Relaxed structures: BaZrO3

The amount of N in BaZrO3 was varied, by putting it in place of one O atom (6-fold site) in cells of 20 and 10 atoms. In each cell the atoms and the lattice relaxed.

N substituting for O (6-fold site) in BaZrO3 (I4/mcm), 8.33% N, spin-polarized, relaxed in r2SCAN (VASP):
{"group": "P422", "cell": {"a": 5.938, "c": 8.527}, "sites": [["Ba", "2e", 0, 0.5, 0], ["Ba", "2f", 0, 0.5, 0.5], ["N", "1b", 0, 0, 0.5], ["O", "1a", 0, 0, 0], ["O", "1c", 0.5, 0.5, 0], ["O", "1d", 0.5, 0.5, 0.5], ["O", "8p", 0.2373, 0.2634, 0.7519], ["Zr", "2g", 0, 0, 0.2454], ["Zr", "2h", 0.5, 0.5, 0.2496]]}

N substituting for O (6-fold site) in BaZrO3 (I4/mcm), 8.33% N, spin-polarized, relaxed in PBEsol (Quantum ESPRESSO):
{"group": "P422", "cell": {"a": 5.909, "c": 8.451}, "sites": [["Ba", "2e", 0, 0.5, 0], ["Ba", "2f", 0, 0.5, 0.5], ["N", "1b", 0, 0, 0.5], ["O", "1a", 0, 0, 0], ["O", "1c", 0.5, 0.5, 0], ["O", "1d", 0.5, 0.5, 0.5], ["O", "8p", 0.2313, 0.2694, 0.7526], ["Zr", "2g", 0, 0, 0.2477], ["Zr", "2h", 0.5, 0.5, 0.2494]]}

N substituting for O (6-fold site) in BaZrO3 (I4/mcm), 16.7% N, spin-polarized, relaxed in r2SCAN (VASP):
{"group": "I422", "cell": {"a": 5.932, "c": 8.628}, "sites": [["Ba", "4c", 0, 0.5, 0], ["N", "2a", 0, 0, 0], ["O", "2b", 0, 0, 0.5], ["O", "8j", 0.2328, 0.2672, 0.25], ["Zr", "4e", 0, 0, 0.2543]]}

N substituting for O (6-fold site) in BaZrO3 (I4/mcm), 16.7% N, spin-polarized, relaxed in PBEsol (Quantum ESPRESSO):
{"group": "I422", "cell": {"a": 5.898, "c": 8.577}, "sites": [["Ba", "4c", 0, 0.5, 0], ["N", "2a", 0, 0, 0], ["O", "2b", 0, 0, 0.5], ["O", "8j", 0.229, 0.271, 0.25], ["Zr", "4e", 0, 0, 0.2538]]}
